Monoclinic CdZn3O4 from first principles

CdZn3O4 was derived from MgZn3O4 (Cm; itself made from ZnO by substitution) by replacing Mg by Cd.

Method
Structure relaxed by PBEsol in a DFT program. Relaxed separately: the machine-learned potential SevenNet-l3i5.

Computing times, on virtual CPUs of a shared Intel Xeon (Granite Rapids) server
Method | k-points | One run
PBEsol | 12×12×8 | 1.7 min on 2 CPUs
SevenNet-l3i5 | n/a | under 1 s on 1 CPU
One run is the wall time to compute the 8-atom cell from scratch, at fixed geometry with those k-points, plus any analysis of its bands, orbitals and charges, which differs between methods.

Structure
data_CdZn3O4
_symmetry_space_group_name_H-M 'Cm'
_symmetry_Int_Tables_number 8
_cell_length_a 12.159
_cell_length_b 3.3
_cell_length_c 5.752
_cell_angle_alpha 90
_cell_angle_beta 117.79
_cell_angle_gamma 90
loop_
_atom_site_label
_atom_site_fract_x
_atom_site_fract_y
_atom_site_fract_z
O1 0.0753 0 0.4308
O2 0.8126 0 0.4733
O3 0.5598 0 0.8728
O4 0.2956 0 0.9654
Cd1 0.4966 0 0.1669
Zn1 0.2562 0 0.588
Zn2 0 0 0.6638
Zn3 0.7433 0 0.0782

Zn has 4 O at 1.94 to 2.02 Å; Cd has 4 O at 2.14 to 2.16 Å.

Properties
Property | Method and value
Band gap (eV) | PBEsol gives 0.27
Formation energy (eV/atom) | PBEsol gives −1.325, SevenNet-l3i5 gives −1.301
Volume per atom (Å³) | PBEsol gives 12.76, SevenNet-l3i5 gives 13.50
Bulk modulus (GPa) | SevenNet-l3i5 gives 119

The PBEsol gap is so narrow that the bands may be crossed or inverted.

Stability
At 0 K, SevenNet-l3i5 finds no imaginary vibration in a supercell of 64 atoms.